Relaxed structures: CdO

The amount of Na in CdO was varied, by putting it in place of one Cd atom in cells of 54, 32 and 16 atoms. In each cell the atoms and the lattice relaxed.

CdO (Fm-3m), relaxed in LAK (VASP):
{"group": "Fm-3m", "cell": {"a": 4.788}, "sites": [["Cd", "4a", 0, 0, 0], ["O", "4b", 0, 0, 0.5]]}

CdO (Fm-3m), relaxed in HSEsol (our DFT code):
{"group": "Fm-3m", "cell": {"a": 4.655}, "sites": [["Cd", "4a", 0, 0, 0], ["O", "4b", 0, 0, 0.5]]}

Na substituting for Cd in CdO (Fm-3m), 3.7% Na, relaxed in r2SCAN (our DFT code):
{"group": "Fm-3m", "cell": {"a": 14.099}, "sites": [["Cd", "24e", 0, 0, 0.3332], ["Cd", "32f", 0.1665, 0.1665, 0.3335], ["Cd", "48h", 0, 0.1652, 0.1652], ["Na", "4a", 0, 0, 0], ["O", "4b", 0, 0, 0.5], ["O", "24e", 0, 0, 0.1712], ["O", "32f", 0.167, 0.167, 0.167], ["O", "48i", 0, 0.1673, 0.3327]]}

Na substituting for Cd in CdO (Fm-3m), 3.7% Na, relaxed in PBEsol (our DFT code):
{"group": "Fm-3m", "cell": {"a": 14.056}, "sites": [["Cd", "24e", 0, 0, 0.3332], ["Cd", "32f", 0.1665, 0.1665, 0.3335], ["Cd", "48h", 0, 0.1653, 0.1653], ["Na", "4a", 0, 0, 0], ["O", "4b", 0, 0, 0.5], ["O", "24e", 0, 0, 0.1716], ["O", "32f", 0.167, 0.167, 0.167], ["O", "48i", 0, 0.1674, 0.3326]]}

Na substituting for Cd in CdO (Fm-3m), 3.7% Na, relaxed in HSE06 (our DFT code):
{"group": "Fm-3m", "cell": {"a": 14.102}, "sites": [["Cd", "24e", 0, 0, 0.3332], ["Cd", "32f", 0.1665, 0.1665, 0.3335], ["Cd", "48h", 0, 0.1652, 0.1652], ["Na", "4a", 0, 0, 0], ["O", "4b", 0, 0, 0.5], ["O", "24e", 0, 0, 0.1717], ["O", "32f", 0.1669, 0.1669, 0.1669], ["O", "48i", 0, 0.1673, 0.3327]]}

Na substituting for Cd in CdO (Fm-3m), 6.25% Na, relaxed in r2SCAN (our DFT code):
{"group": "Im-3m", "cell": {"a": 9.391}, "sites": [["Cd", "6b", 0, 0, 0.5], ["Cd", "24h", 0, 0.2482, 0.2482], ["Na", "2a", 0, 0, 0], ["O", "8c", 0.25, 0.25, 0.25], ["O", "12d", 0, 0.25, 0.5], ["O", "12e", 0, 0, 0.2561]]}

Na substituting for Cd in CdO (Fm-3m), 6.25% Na, relaxed in PBEsol (our DFT code):
{"group": "Im-3m", "cell": {"a": 9.361}, "sites": [["Cd", "6b", 0, 0, 0.5], ["Cd", "24h", 0, 0.2484, 0.2484], ["Na", "2a", 0, 0, 0], ["O", "8c", 0.25, 0.25, 0.25], ["O", "12d", 0, 0.25, 0.5], ["O", "12e", 0, 0, 0.2567]]}

Na substituting for Cd in CdO (Fm-3m), 6.25% Na, relaxed in HSE06 (our DFT code):
{"group": "Im-3m", "cell": {"a": 9.393}, "sites": [["Cd", "6b", 0, 0, 0.5], ["Cd", "24h", 0, 0.2483, 0.2483], ["Na", "2a", 0, 0, 0], ["O", "8c", 0.25, 0.25, 0.25], ["O", "12d", 0, 0.25, 0.5], ["O", "12e", 0, 0, 0.2566]]}

Na substituting for Cd in CdO (Fm-3m), 12.5% Na, relaxed in r2SCAN (our DFT code):
{"group": "Fm-3m", "cell": {"a": 9.36}, "sites": [["Cd", "4b", 0, 0, 0.5], ["Cd", "24d", 0, 0.25, 0.25], ["Na", "4a", 0, 0, 0], ["O", "8c", 0.25, 0.25, 0.25], ["O", "24e", 0, 0, 0.253]]}

Na substituting for Cd in CdO (Fm-3m), 12.5% Na, relaxed in PBEsol (our DFT code):
{"group": "Fm-3m", "cell": {"a": 9.332}, "sites": [["Cd", "4b", 0, 0, 0.5], ["Cd", "24d", 0, 0.25, 0.25], ["Na", "4a", 0, 0, 0], ["O", "8c", 0.25, 0.25, 0.25], ["O", "24e", 0, 0, 0.2533]]}

Na substituting for Cd in CdO (Fm-3m), 12.5% Na, relaxed in LAK (VASP):
{"group": "Fm-3m", "cell": {"a": 9.518}, "sites": [["Cd", "4b", 0, 0, 0.5], ["Cd", "24d", 0, 0.25, 0.25], ["Na", "4a", 0, 0, 0], ["O", "8c", 0.25, 0.25, 0.25], ["O", "24e", 0, 0, 0.2528]]}

Na substituting for Cd in CdO (Fm-3m), 12.5% Na, relaxed in HSEsol (our DFT code):
{"group": "Fm-3m", "cell": {"a": 9.26}, "sites": [["Cd", "4b", 0, 0, 0.5], ["Cd", "24d", 0, 0.25, 0.25], ["Na", "4a", 0, 0, 0], ["O", "8c", 0.25, 0.25, 0.25], ["O", "24e", 0, 0, 0.2533]]}

Na substituting for Cd in CdO (Fm-3m), 12.5% Na, relaxed in HSE06 (our DFT code):
{"group": "Fm-3m", "cell": {"a": 9.364}, "sites": [["Cd", "4b", 0, 0, 0.5], ["Cd", "24d", 0, 0.25, 0.25], ["Na", "4a", 0, 0, 0], ["O", "8c", 0.25, 0.25, 0.25], ["O", "24e", 0, 0, 0.2533]]}
